Computed properties of ZnHfF6 (R-3)

ZnHfF6 was modelled from ZnTiF6 (R-3) by replacing Ti by Hf.

The geometry is from r2SCAN (our DFT code, 500 eV cutoff) under symmetry constraints. Single-point runs followed with the hybrid HSE06 (our DFT code) and the hybrid DD-r2SCANH+SOC (our DFT code). Values from PBEsol (our DFT code) follow a separate relaxation.

Computing times, on virtual CPUs of a shared AMD EPYC server
Method | k-points | One run
r2SCAN (our DFT code) | 6×6×6 | 23 s on 1 CPU
PBEsol (our DFT code) | 6×6×6 | 24 s on 1 CPU
r2SCAN+D3(BJ) (our DFT code) | 6×6×6 | 17 s on 1 CPU
TASK (VASP) | 6×6×6 | not given
HSE06 (our DFT code) | 3×3×3 | 27 s on 1 CPU
DD-r2SCANH+SOC (our DFT code) | 3×3×3 | 2.5 min on 2 CPUs
RPA@r2SCAN (VASP) | n/a | not given
HSE06+BSE (VASP) | 4×4×4 | not given
One run is the wall time to compute the 8-atom cell from scratch, at fixed geometry with those k-points, plus any analysis of its bands, orbitals and charges, which differs between methods. One run of DD-r2SCANH+SOC (our DFT code) leaves out the run for its permittivity. The time of a method with +BSE in its name includes its semilocal bands and screening, but not the run whose gap it borrows. The RPA's time for a cell covers about twenty starts of its program, on the primitive cell and several k-meshes, which count as one run.

DD-r2SCANH is a dielectric-dependent global hybrid on r2SCAN, whose share of exact exchange is 1/ε∞. By the cell's electronic permittivity in r2SCAN, 1/ε∞ is 45.5%.

data_ZnHfF6
_symmetry_space_group_name_H-M 'R-3'
_symmetry_Int_Tables_number 148
_cell_length_a 5.357
_cell_length_b 5.357
_cell_length_c 13.993
_cell_angle_alpha 90
_cell_angle_beta 90
_cell_angle_gamma 120
loop_
_atom_site_label
_atom_site_fract_x
_atom_site_fract_y
_atom_site_fract_z
F1 0.0008 0.3999 0.2494
Hf1 0 0 0.5
Zn1 0 0 0

Hf has 6 F at 2.00 Å; Zn has 6 F at 2.02 Å.

At 0 K, r2SCAN finds no imaginary vibration at the zone centre. The RPA's numerical error is about 5 meV per atom in a crystal with a clear gap and 15 in one without, or at times three times that, so it doesn't resolve smaller differences. In RPA@r2SCAN (VASP), at the r2SCAN geometry, this crystal's formation energy from the elements is −3.416 eV/atom.

Band gap (eV): r2SCAN gives 6.89, HSE06 gives 8.68, PBEsol gives 6.15, DD-r2SCANH+SOC gives 12.31
Formation energy (eV/atom): r2SCAN gives −3.509, PBEsol gives −3.216
Volume per atom (Å³): r2SCAN gives 14.49, PBEsol gives 15.93
Mean static permittivity: r2SCAN gives 7.0, PBEsol gives 6.9
Bulk modulus (GPa): PBEsol gives 6
Harmonic-mean electron mass (m_e): r2SCAN gives 0.573, PBEsol gives 0.576
Mean electronic permittivity: r2SCAN gives 2.20, PBEsol gives 2.21
Shear modulus (GPa): PBEsol gives 14
Debye temperature from elasticity (K): PBEsol gives 217

In r2SCAN the gap is indirect; the valence edge is mainly F p and Zn d; the conduction edge is mainly Zn s and Hf s. TASK in the program VASP disagrees on the harmonic-mean electron mass, giving 2.678 m_e. Excitons were added by the Bethe-Salpeter equation (HSE06+BSE, in VASP), on PBEsol bands moved rigidly to the gap of HSE06. In tests, such excitons' binding energies lay up to 35% above those of published calculations. The ions are held still. In a polar crystal their screening weakens the real binding, at times severalfold if it is well under 1 eV. The equation's k-mesh and limited bands can put its refractive index 5% off, or 10% near the absorption edge. HSE06's gap is often 1 to 3 eV too narrow in a wide-gap crystal, and about 1 eV in a thin film, which puts the excitons too low by as much, and an index up to 15% too high. In HSE06+BSE, the lowest direct exciton's binding energy is 2.89 eV, the lowest bright exciton's energy is 7.34 eV and the mean refractive index at 589 nm is 1.55. The binding energy counts from the smallest direct gap, and that exciton is dark or weak.